Relaxed structures: Pt2B

The amount of Ir in Pt2B was varied, by putting it in place of one Pt atom in cells of 24 and 6 atoms. In each cell the atoms and the lattice relaxed.

Ir substituting for Pt in Pt2B (P63/mmc), 6.25% Ir, relaxed in PBE (VASP):
{"group": "P3m1", "cell": {"a": 5.843, "c": 10.487}, "sites": [["B", "1a", 0, 0, 0.75], ["B", "1b", "1/3", "2/3", 0.2509], ["B", "3d", 0.3275, 0.1637, 0.251], ["B", "3d", 0.5002, 0.0005, 0.7499], ["Ir", "1a", 0, 0, 0.3826], ["Pt", "1a", 0, 0, 0.1125], ["Pt", "1b", "1/3", "2/3", 0.6175], ["Pt", "1b", "1/3", "2/3", 0.8843], ["Pt", "3d", 0.0009, 0.5004, 0.3851], ["Pt", "3d", 0.3319, 0.1659, 0.6153], ["Pt", "3d", 0.3332, 0.1666, 0.883], ["Pt", "3d", 0.5002, 0.0004, 0.1164]]}

Ir substituting for Pt in Pt2B (P63/mmc), 25% Ir, relaxed in PBE (VASP):
6
Lattice="2.8755 0 0 -1.4378 2.4903 0 0 0 10.6454" pbc="T T T"
Pt 1.438 0.83 1.218
B 0 1.66 2.69
Ir 1.438 0.83 4.1
Pt 0 1.66 6.54
B 1.438 0.83 7.982
Pt 0 1.66 9.406
